CoAl2Ge2 (C2/m)

This crystal was modelled from CoAl2Si2 (C2/m) by replacing Si by Ge.

r2SCAN: meta-GGA DFT (VASP), gave the structure
PBEsol: plane-wave DFT (GPAW), relaxed for itself
MACE-MPA-0: machine-learned potential, relaxed for itself

Computing times, on virtual CPUs of a shared Intel Xeon server
Method | k-points | One run
r2SCAN (VASP) | 10×10×4 | not given
PBEsol (GPAW) | 10×10×4 | 3.2 min on 6 CPUs
MACE-MPA-0 | n/a | under 1 s on 1 CPU
One run is the wall time to compute the 10-atom cell from scratch, at fixed geometry with those k-points, plus any analysis of its bands, orbitals and charges, which differs between methods.

The properties listed below are for a state with no moment on Co. The density of states is a broadened average over interpolated bands, and can be 20% or more from the value at the Fermi level itself.

{"space_group": "C2/m (No. 12)", "abc_angstrom": [8.666, 3.732, 9.56], "angles": [90, 92.54, 90], "sites": [["Al", "4i", 0.0758, 0, 0.7059], ["Al", "4i", 0.6281, 0, 0.1655], ["Ge", "4i", 0.3367, 0, 0.103], ["Ge", "4i", 0.3594, 0, 0.5364], ["Co", "4i", 0.2075, 0, 0.3166]]}

Property | r2SCAN | PBEsol | MACE-MPA-0
Formation energy (eV/atom) | −0.095 | −0.205 | −0.174
Volume per atom (Å³) | 15.44 | 15.45 | 15.63
Bulk modulus (GPa) | n/a | n/a | 102
Density of states at E_F (states/eV per atom) | 0.32 | 0.32 | n/a

It has no band gap in r2SCAN, and the states at the Fermi level are mainly Co d and Ge p.

At 0 K, MACE-MPA-0 finds no imaginary vibration in a supercell of 40 atoms.